Relaxed structures: YCuO2

In YCuO2, a fraction x of the Y atoms was replaced by In. Every composition used one cell of 16 atoms with 4 of these sites, and the atoms and the lattice relaxed.

Y3InCu4O8 (R-3m), relaxed in PBEsol (VASP):
{"group": "R-3m", "cell": {"a": 6.941, "c": 17.004}, "sites": [["Cu", "3b", 0, 0, 0.5], ["Cu", "9d", 0, 0.5, 0.5], ["In", "3a", 0, 0, 0], ["O", "6c", 0, 0, 0.3933], ["O", "18h", 0.0078, 0.5039, 0.6062], ["Y", "9e", 0, 0.5, 0]]}

YInCu2O4 (P2/m), relaxed in r2SCAN (VASP):
{"group": "P2/m", "cell": {"a": 5.92, "b": 3.435, "c": 6.066, "beta": 108.87}, "sites": [["Cu", "1f", 0, 0.5, 0.5], ["Cu", "1g", 0.5, 0, 0.5], ["In", "1e", 0.5, 0.5, 0], ["O", "2m", 0.4046, 0, 0.1826], ["O", "2n", 0.1144, 0.5, 0.8178], ["Y", "1a", 0, 0, 0]]}

YInCu2O4 (P2/m), relaxed in PBEsol (VASP):
{"group": "P2/m", "cell": {"a": 5.906, "b": 3.428, "c": 6.028, "beta": 108.85}, "sites": [["Cu", "1f", 0, 0.5, 0.5], ["Cu", "1g", 0.5, 0, 0.5], ["In", "1e", 0.5, 0.5, 0], ["O", "2m", 0.4035, 0, 0.1826], ["O", "2n", 0.1131, 0.5, 0.8179], ["Y", "1a", 0, 0, 0]]}

YIn3Cu4O8 (R-3m), relaxed in PBEsol (VASP):
{"group": "R-3m", "cell": {"a": 6.728, "c": 17.226}, "sites": [["Cu", "3b", 0, 0, 0.5], ["Cu", "9d", 0, 0.5, 0.5], ["In", "9e", 0, 0.5, 0], ["O", "6c", 0, 0, 0.3943], ["O", "18h", 0.0087, 0.5043, 0.3946], ["Y", "3a", 0, 0, 0]]}
